Relaxed structures: TaNbO5

Hydrostatic pressure was applied to TaNbO5. The atoms and the lattice relaxed at each pressure.

TaNbO5 (P2/m), relaxed in PBE (VASP):
{"group": "P2/m", "cell": {"a": 5.756, "b": 3.601, "c": 12.058, "beta": 90.03}, "sites": [["Nb", "2n", 0.1533, 0.5, 0.1417], ["O", "1b", 0, 0.5, 0], ["O", "1h", 0.5, 0.5, 0.5], ["O", "2m", 0.2334, 0, 0.6154], ["O", "2m", 0.2624, 0, 0.1157], ["O", "2n", 0.095, 0.5, 0.7663], ["O", "2n", 0.405, 0.5, 0.2658], ["Ta", "2n", 0.3448, 0.5, 0.6416]]}

TaNbO5 (P2/m), at 20 GPa, relaxed in PBE (VASP):
{"group": "P2/m", "cell": {"a": 3.686, "b": 3.566, "c": 12.273, "beta": 90.1}, "sites": [["Nb", "2n", 0.2645, 0.5, 0.8661], ["O", "1b", 0, 0.5, 0], ["O", "1h", 0.5, 0.5, 0.5], ["O", "2m", 0.0959, 0, 0.3936], ["O", "2m", 0.4013, 0, 0.894], ["O", "2n", 0.2124, 0.5, 0.1962], ["O", "2n", 0.2869, 0.5, 0.6974], ["Ta", "2n", 0.2357, 0.5, 0.365]]}
